Monoclinic Hg4Zn4SeS3Te4 from first principles

Hg4Zn4SeS3Te4 was built from HgZnSTe (R3m; itself made from ZnTe by substitution) by replacing 25% of the S by Se in an ordered pattern.

How was it computed?
Structure relaxed by PBE in the program VASP. Relaxed separately: the machine-learned potential PET-MAD-S 1.6.

Computing times, on virtual CPUs of a shared server
Method | k-points | One run
PBE (VASP) | 6×4×2 | 3.5 min on 4 CPUs
HSE06 (VASP) | 4×2×1 | 5.9 min on 8 CPUs
PET-MAD-S 1.6 | n/a | under 1 s on 1 CPU
One run is the wall time to compute the 16-atom cell from scratch, at fixed geometry with those k-points, plus any analysis of its bands, orbitals and charges, which differs between methods.

The formation energy's elemental references include the S8 molecule.

What does the calculation predict?
Property | PBE | PET-MAD-S 1.6
Formation energy (eV/atom) | −0.309 | −0.431
Volume per atom (Å³) | 28.55 | 27.47

It has no band gap in PBE.

What is known of its stability?
At 0 K, PET-MAD-S 1.6 finds a vibration that is very soft or unstable.

Where are the atoms?
The crystal is monoclinic (Pm). Its primitive cell in fractional coordinates:
a, b, c = 4.296, 7.425, 14.535 Å; α, β, γ = 99.86°, 90°, 90°
Se 0 0.0534 0.1607
S 0.5 0.5538 0.1588
S 0 0.3186 0.9489
S 0.5 0.8152 0.9481
Zn 0.5 0.8617 0.1125
Zn 0 0.3796 0.1127
Zn 0.5 0.1357 0.9059
Zn 0 0.636 0.905
Te 0 0.8063 0.4335
Te 0.5 0.3153 0.4337
Te 0.5 0.0736 0.7197
Te 0 0.572 0.7197
Hg 0 0.1129 0.3464
Hg 0.5 0.6144 0.3373
Hg 0 0.8749 0.6291
Hg 0.5 0.3763 0.628